Computed properties of Na3Cu3P2Se4S4 (P1)

This crystal was built from Ag3Cu3P2S8 (P1) by replacing Ag by Na, then replacing 50% of the S by Se in an ordered pattern.

How was it computed?
VASP relaxed the cell in r2SCAN, with PBE PAW potentials (Na_pv, P, S, Cu, Se), a 500 eV cutoff, Gaussian smearing of 0.02 eV. That geometry also served for the hybrid HSE06 (VASP). A copy was also relaxed with PBEsol (VASP).

Computing times, on virtual CPUs of a shared Intel Xeon server
Method | k-points | One run
r2SCAN (VASP) | 4×4×3 | not given
r2SCAN (GPAW) | 4×4×3 | 12 min on 8 CPUs
PBEsol (VASP) | 4×4×3 | not given
LAK (VASP) | 4×4×3 | not given
TASK (VASP) | 4×4×3 | not given
HSEsol (VASP) | 2×2×2 | not given
HSE06 (VASP) | 2×2×2 | not given
One run is the wall time to compute the 16-atom cell from scratch, at fixed geometry with those k-points, plus any analysis of its bands, orbitals and charges, which differs between methods.

The formation energy's elemental references include orthorhombic P and the S8 molecule.

Where are the atoms?
Triclinic, P1 (No. 1), with a = 6.293 Å, b = 6.399 Å, c = 8.731 Å, α = 90.1°, β = 90.7°, γ = 91.5°
P (0.502, 0.635, 0.000), (0.972, 0.039, 0.507)
Se (0.326, 0.113, 0.498), (0.417, 0.978, 0.994), (0.853, 0.614, 0.990), (0.905, 0.703, 0.548)
S (0.374, 0.485, 0.809), (0.408, 0.502, 0.202), (0.845, 0.112, 0.298), (0.851, 0.204, 0.688)
Cu (0.025, 0.506, 0.766), (0.492, 0.156, 0.241), (0.500, 0.157, 0.750)
Na (0.950, 0.061, 0.982), (0.985, 0.513, 0.276), (0.437, 0.667, 0.518)

What does the calculation predict?
Property | r2SCAN | HSE06 | PBEsol
Band gap (eV) | 1.65 | 2.54 | 1.23
Formation energy (eV/atom) | −0.614 | n/a | −0.495
Volume per atom (Å³) | 21.97 | n/a | 21.57
Harmonic-mean electron mass (m_e) | 0.316 | n/a | 0.252

In r2SCAN the gap is indirect.

What is known of its stability?
At 0 K, the machine-learned potential PET-OMat-S+D3(BJ) finds a vibration that is very soft or unstable.